Relaxed structures: ZrMoO5

In ZrMoO5, every Mo atom was replaced by Cr or W. Each began in the structure of ZrMoO5, and the atoms and the lattice relaxed within its symmetry.

ZrCrO5 (Pm), held on the lattice of ZrMoO5, relaxed in PBEsol (VASP) (doubtful):
{"group": "Pm", "cell": {"a": 3.922, "b": 3.763, "c": 6.477, "beta": 97.59}, "sites": [["Cr", "1a", 0.7517, 0, 0.7803], ["O", "1a", 0.1792, 0, 0.8299], ["O", "1a", 0.625, 0, 0.5287], ["O", "1a", 0.7342, 0, 0.0802], ["O", "1b", 0.2309, 0.5, 0.2851], ["O", "1b", 0.7066, 0.5, 0.7983], ["Zr", "1a", 0.2725, 0, 0.1975]]}
